Relaxed structures: Ba2Au5Sb2As

In Ba2Au5Sb2As, every As atom was replaced by P or Bi. Each began in the structure of Ba2Au5Sb2As, and the atoms and the lattice relaxed within its symmetry.

Ba2Au5Sb2As (P-4m2), relaxed in PBEsol (VASP):
{"group": "P-4m2", "cell": {"a": 5.092, "c": 9.747}, "sites": [["As", "1d", 0, 0, 0.5], ["Au", "1a", 0, 0, 0], ["Au", "1b", 0.5, 0.5, 0], ["Au", "1c", 0.5, 0.5, 0.5], ["Au", "2g", 0, 0.5, 0.8869], ["Ba", "2g", 0, 0.5, 0.2376], ["Sb", "2g", 0, 0.5, 0.6129]]}

Ba2Au5Sb2P (P-4m2), relaxed in PBEsol (VASP):
{"group": "P-4m2", "cell": {"a": 5.045, "c": 9.733}, "sites": [["Au", "1a", 0, 0, 0], ["Au", "1b", 0.5, 0.5, 0], ["Au", "1c", 0.5, 0.5, 0.5], ["Au", "2g", 0, 0.5, 0.8809], ["Ba", "2g", 0, 0.5, 0.2382], ["P", "1d", 0, 0, 0.5], ["Sb", "2g", 0, 0.5, 0.6066]]}

Ba2Au5BiSb2 (P-4m2), unstable to distortion according to a learned potential, relaxed in PBEsol (VASP):
{"group": "P-4m2", "cell": {"a": 4.796, "c": 11.674}, "sites": [["Au", "1a", 0, 0, 0], ["Au", "1b", 0.5, 0.5, 0], ["Au", "1c", 0.5, 0.5, 0.5], ["Au", "2g", 0, 0.5, 0.8852], ["Ba", "2g", 0, 0.5, 0.2103], ["Bi", "1d", 0, 0, 0.5], ["Sb", "2g", 0, 0.5, 0.6577]]}
